Relaxed structures: CdSnZn2Te4

In CdSnZn2Te4, one Cd atom in 4 was replaced by Ga, In or Sb. All runs used one cell of 32 atoms, in which the atoms and the lattice relaxed.

Ga substituting for Cd in CdSnZn2Te4 (I-4), 1 in 4, spin-polarized, relaxed in r2SCAN:
{"group": "I-4", "cell": {"a": 9.358, "c": 24.787}, "sites": [["Cd", "2a", 0, 0, 0], ["Cd", "2b", 0, 0, 0.5], ["Cd", "2c", 0, 0.5, 0.25], ["Ga", "2d", 0, 0.5, 0.75], ["Sn", "8g", 0.2442, 0.7506, 0.6264], ["Te", "8g", 0.0249, 0.2388, 0.1896], ["Te", "8g", 0.027, 0.7369, 0.4412], ["Te", "8g", 0.0271, 0.7386, 0.94], ["Te", "8g", 0.0341, 0.2397, 0.6945], ["Zn", "4e", 0, 0, 0.2488], ["Zn", "4f", 0, 0.5, 0.5008], ["Zn", "8g", 0.2487, 0.7494, 0.375]]}

Ga substituting for Cd in CdSnZn2Te4 (I-4), 1 in 4, spin-polarized, relaxed in PBEsol:
{"group": "I-4", "cell": {"a": 9.275, "c": 24.53}, "sites": [["Cd", "2a", 0, 0, 0], ["Cd", "2b", 0, 0, 0.5], ["Cd", "2c", 0, 0.5, 0.25], ["Ga", "2d", 0, 0.5, 0.75], ["Sn", "8g", 0.244, 0.7514, 0.6267], ["Te", "8g", 0.0251, 0.2391, 0.1899], ["Te", "8g", 0.0257, 0.7391, 0.94], ["Te", "8g", 0.0271, 0.7372, 0.4414], ["Te", "8g", 0.0344, 0.2405, 0.6946], ["Zn", "4e", 0, 0, 0.2488], ["Zn", "4f", 0, 0.5, 0.501], ["Zn", "8g", 0.2492, 0.7492, 0.3752]]}

Ga substituting for Cd in CdSnZn2Te4 (I-4), 1 in 4, spin-polarized, relaxed in HSE06:
{"group": "I-4", "cell": {"a": 9.309, "c": 25.373}, "sites": [["Cd", "2a", 0, 0, 0], ["Cd", "2b", 0, 0, 0.5], ["Cd", "2c", 0, 0.5, 0.25], ["Ga", "2d", 0, 0.5, 0.75], ["Sn", "8g", 0.2443, 0.7515, 0.6261], ["Te", "8g", 0.0238, 0.2397, 0.1898], ["Te", "8g", 0.0259, 0.7398, 0.94], ["Te", "8g", 0.0265, 0.7373, 0.4417], ["Te", "8g", 0.0334, 0.2397, 0.6938], ["Zn", "4e", 0, 0, 0.2488], ["Zn", "4f", 0, 0.5, 0.5013], ["Zn", "8g", 0.2482, 0.7485, 0.3752]]}

In substituting for Cd in CdSnZn2Te4 (I-4), 1 in 4, spin-polarized, relaxed in r2SCAN:
{"group": "I-4", "cell": {"a": 9.413, "c": 24.802}, "sites": [["Cd", "2a", 0, 0, 0], ["Cd", "2b", 0, 0, 0.5], ["Cd", "2c", 0, 0.5, 0.25], ["In", "2d", 0, 0.5, 0.75], ["Sn", "8g", 0.2475, 0.7479, 0.125], ["Te", "8g", 0.0271, 0.7358, 0.4424], ["Te", "8g", 0.0274, 0.739, 0.9401], ["Te", "8g", 0.0284, 0.2283, 0.6887], ["Te", "8g", 0.03, 0.238, 0.1912], ["Zn", "4e", 0, 0, 0.2498], ["Zn", "4f", 0, 0.5, 0.5018], ["Zn", "8g", 0.2475, 0.7478, 0.3762]]}

In substituting for Cd in CdSnZn2Te4 (I-4), 1 in 4, spin-polarized, relaxed in PBEsol:
{"group": "I-4", "cell": {"a": 9.326, "c": 24.564}, "sites": [["Cd", "2a", 0, 0, 0], ["Cd", "2b", 0, 0, 0.5], ["Cd", "2c", 0, 0.5, 0.25], ["In", "2d", 0, 0.5, 0.75], ["Sn", "8g", 0.2484, 0.7484, 0.1251], ["Te", "8g", 0.0261, 0.7362, 0.4424], ["Te", "8g", 0.0276, 0.7396, 0.9403], ["Te", "8g", 0.029, 0.2285, 0.6891], ["Te", "8g", 0.0294, 0.2388, 0.191], ["Zn", "4e", 0, 0, 0.2491], ["Zn", "4f", 0, 0.5, 0.5018], ["Zn", "8g", 0.247, 0.7478, 0.3763]]}

In substituting for Cd in CdSnZn2Te4 (I-4), 1 in 4, spin-polarized, relaxed in HSE06:
{"group": "I-4", "cell": {"a": 9.358, "c": 25.41}, "sites": [["Cd", "2a", 0, 0, 0], ["Cd", "2b", 0, 0, 0.5], ["Cd", "2c", 0, 0.5, 0.25], ["In", "2d", 0, 0.5, 0.75], ["Sn", "8g", 0.2471, 0.2523, 0.3753], ["Te", "8g", 0.0263, 0.74, 0.9402], ["Te", "8g", 0.0267, 0.7365, 0.4426], ["Te", "8g", 0.0276, 0.2288, 0.6884], ["Te", "8g", 0.0288, 0.239, 0.1913], ["Zn", "4e", 0, 0, 0.2497], ["Zn", "4f", 0, 0.5, 0.5019], ["Zn", "8g", 0.2473, 0.2526, 0.1238]]}

Sb substituting for Cd in CdSnZn2Te4 (I-4), 1 in 4, spin-polarized, relaxed in r2SCAN:
{"group": "I-4", "cell": {"a": 9.513, "c": 24.192}, "sites": [["Cd", "2a", 0, 0, 0], ["Cd", "2b", 0, 0, 0.5], ["Cd", "2c", 0, 0.5, 0.25], ["Sb", "2d", 0, 0.5, 0.75], ["Sn", "8g", 0.2379, 0.7407, 0.6283], ["Te", "8g", 0.0131, 0.7379, 0.4402], ["Te", "8g", 0.0233, 0.2438, 0.1859], ["Te", "8g", 0.0341, 0.738, 0.9411], ["Te", "8g", 0.0413, 0.2181, 0.6952], ["Zn", "4e", 0, 0, 0.2412], ["Zn", "4f", 0, 0.5, 0.5003], ["Zn", "8g", 0.2391, 0.7488, 0.3771]]}

Sb substituting for Cd in CdSnZn2Te4 (I-4), 1 in 4, spin-polarized, relaxed in PBEsol:
{"group": "I-4", "cell": {"a": 9.435, "c": 23.944}, "sites": [["Cd", "2a", 0, 0, 0], ["Cd", "2b", 0, 0, 0.5], ["Cd", "2c", 0, 0.5, 0.25], ["Sb", "2d", 0, 0.5, 0.75], ["Sn", "8g", 0.2424, 0.2573, 0.8737], ["Te", "8g", 0.0167, 0.7382, 0.4407], ["Te", "8g", 0.0251, 0.2433, 0.1868], ["Te", "8g", 0.0338, 0.7381, 0.9416], ["Te", "8g", 0.0353, 0.2197, 0.6935], ["Zn", "4e", 0, 0, 0.2412], ["Zn", "4f", 0, 0.5, 0.5003], ["Zn", "8g", 0.2416, 0.7497, 0.377]]}

Sb substituting for Cd in CdSnZn2Te4 (I-4), 1 in 4, spin-polarized, relaxed in HSE06:
{"group": "I-4", "cell": {"a": 9.469, "c": 24.706}, "sites": [["Cd", "2a", 0, 0, 0], ["Cd", "2b", 0, 0, 0.5], ["Cd", "2c", 0, 0.5, 0.25], ["Sb", "2d", 0, 0.5, 0.75], ["Sn", "8g", 0.2373, 0.7415, 0.6282], ["Te", "8g", 0.0125, 0.7384, 0.4405], ["Te", "8g", 0.0214, 0.2452, 0.1859], ["Te", "8g", 0.0332, 0.7392, 0.9408], ["Te", "8g", 0.0412, 0.219, 0.696], ["Zn", "4e", 0, 0, 0.2411], ["Zn", "4f", 0, 0.5, 0.5008], ["Zn", "8g", 0.2385, 0.7487, 0.3768]]}
